Monoclinic Na4SiGeS4O2 from first principles

This crystal was built from Li2SiO3 (Cmc21) by replacing Li by Na, then replacing 50% of the Si by Ge in an ordered pattern, then replacing 66.7% of the O by S in an ordered pattern.

Method
PBE: plane-wave DFT, gave the structure
PBEsol0: hybrid DFT, at the PBE geometry
SevenNet-l3i5: machine-learned potential, relaxed for itself

Computing times, on virtual CPUs of a shared Intel Xeon (Granite Rapids) server
Method | k-points | One run
PBE | 5×5×5 | 3.8 min on 1 CPU
r2SCAN | 5×5×5 | 2.3 min on 1 CPU
PBEsol0 | 3×3×3 | 11 min on 1 CPU
SevenNet-l3i5 | n/a | under 1 s on 1 CPU
One run is the wall time to compute the 12-atom cell from scratch, at fixed geometry with those k-points, plus any analysis of its bands, orbitals and charges, which differs between methods.

The PBEsol0 k-mesh misses a band edge, which was reached by a step of 0.08 eV along the PBE bands. The formation energy's elemental references include the S8 molecule.

Structure
The crystal is monoclinic (Cm). Its primitive cell in POSCAR format:
Na4SiGeS4O2
1.0
6.6864 -3.5029 -0.0216
6.6864 3.5029 0.0216
0 0.0344 5.4393
Na O S Ge Si
4 2 4 1 1
Direct
0.4679 0.8397 0.5396
0.5422 0.1692 0.0442
0.8308 0.4578 0.0442
0.1603 0.5321 0.5396
0.0797 0.9203 0.6357
0.9127 0.0873 0.1635
0.1337 0.5828 0.0405
0.4172 0.8663 0.0405
0.5913 0.1416 0.5468
0.8584 0.4087 0.5468
0.1322 0.8678 0.9761
0.8736 0.1264 0.4728

Stability
At 0 K, SevenNet-l3i5 finds no imaginary vibration in a supercell of 24 atoms. Its PBE energy of mixing from Na4SiGeO6 and Na4SiGeS6 in the Cm structure is −36 meV/atom.

Properties
Property | PBE | PBEsol0 | SevenNet-l3i5
Band gap (eV) | 2.54 | 4.33 | n/a
Formation energy (eV/atom) | −1.338 | n/a | −1.341
Volume per atom (Å³) | 21.23 | n/a | 21.26
Bulk modulus (GPa) | n/a | n/a | 29

In PBE the gap is indirect; the valence edge is mainly S p.